Relaxed structures: InBiTa2O8

In InBiTa2O8, a fraction x of the In atoms was replaced by As. Every composition used one cell of 24 atoms with 2 of these sites, and the atoms and the lattice relaxed.

InBi2AsTa4O16 (P1), relaxed in PBEsol:
24
Lattice="-5.3847 0.0382 -0.0036 0.3023 -7.5979 0.008 0.2057 1.402 7.5211" pbc="T T T"
O -1.767 -5.033 0.479
Bi -3.71 -6.435 0.875
O -5.16 -1.019 1.087
O -2.531 -0.578 1.438
Ta -3.734 -2.408 1.464
O -4.765 -4.006 1.556
O -1.998 -2.993 2.137
O -0.26 -6.491 2.275
Ta -1.126 -4.678 2.452
As -1.031 -0.653 2.506
O -2.759 -5.52 2.997
O -4.216 -1.959 3.344
O -0.407 -4.421 4.215
O -2.252 -0.453 4.68
In -3.821 -5.321 4.798
O -4.819 0.267 5.037
Ta -3.8 -1.429 5.099
O -2.834 -3.256 5.331
O -0.131 -2.196 5.984
O -2.247 -5.591 6.232
Ta -1.123 -3.798 6.159
Bi -1.194 0.235 6.465
O 0.347 -5.054 6.6
O -3.183 -1.104 7.097

BiAsTa2O8 (P-1), relaxed in PBEsol:
{"group": "P-1", "cell": {"a": 5.432, "b": 7.626, "c": 7.82, "alpha": 101.03, "beta": 91.42, "gamma": 93.56}, "sites": [["As", "2i", 0.2098, 0.1434, 0.3282], ["Bi", "2i", 0.2772, 0.1331, 0.8711], ["O", "2i", 0.0191, 0.8323, 0.8468], ["O", "2i", 0.0765, 0.4319, 0.7889], ["O", "2i", 0.0907, 0.9121, 0.3103], ["O", "2i", 0.2026, 0.6685, 0.5533], ["O", "2i", 0.345, 0.6906, 0.05], ["O", "2i", 0.4162, 0.4556, 0.264], ["O", "2i", 0.4452, 0.1738, 0.6338], ["O", "2i", 0.4753, 0.1072, 0.1804], ["Ta", "2i", 0.2601, 0.6813, 0.321], ["Ta", "2i", 0.2771, 0.6452, 0.8038]]}
